Computed properties of BaAg2SnTeS2Se (P1)

This crystal was built from BaAg2SnS3Se (P1) by replacing 33.3% of the S by Te in an ordered pattern.

Structure relaxed by PBEsol in the program VASP. Also run on that structure: the hybrid HSE06 (VASP). Relaxed separately: the machine-learned potential MACE-MPA-0 and r2SCAN (VASP).

Computing times, on virtual CPUs of a shared Intel Xeon server
Method | k-points | One run
PBEsol (VASP) | 5×5×5 | not given
r2SCAN (VASP) | 5×5×5 | not given
TASK (GPAW) | 5×5×5 | 3.7 min on 8 CPUs
SCAN0 (VASP) | 3×3×3 | not given
HSE06 (VASP) | 3×3×3 | not given
MACE-MPA-0 | n/a | under 1 s on 1 CPU
One run is the wall time to compute the 8-atom cell from scratch, at fixed geometry with those k-points, plus any analysis of its bands, orbitals and charges, which differs between methods.

Spin-orbit coupling is left out of the properties listed below, though the crystal holds Te. The formation energy's elemental references include the S8 molecule.

Property | Method and value
Band gap (eV) | PBEsol gives 0.59, HSE06 gives 1.44, r2SCAN gives 0.77
Formation energy (eV/atom) | PBEsol gives −0.681, MACE-MPA-0 gives −0.706, r2SCAN gives −0.830
Volume per atom (Å³) | PBEsol gives 26.91, MACE-MPA-0 gives 28.93, r2SCAN gives 28.49
Bulk modulus (GPa) | MACE-MPA-0 gives 25
Harmonic-mean hole mass (m_e) | PBEsol gives 0.43, r2SCAN gives 0.42

In PBEsol the gap is direct.

At 0 K, MACE-MPA-0 finds no imaginary vibration in a supercell of 64 atoms.

The crystal is triclinic (P1). Its primitive cell in extended XYZ format, in Å:
8
Lattice="6.6891 -0.2137 0.1296 -1.4418 6.4592 -0.0694 -2.2515 -3.3736 4.9973" pbc="T T T"
Te -0.312 -1.333 2.629
S 1.652 2.484 2.478
S 4.915 1.266 0.616
Se -1.771 1.488 4.542
Ag 3.19 3.204 4.538
Ag 2.464 2.062 0.251
Sn -0.779 2.537 2.432
Ba 3.042 -0.57 2.661

Sn has 2 S at 2.43, 1 Se at 2.56 and 1 Te at 2.77 Å.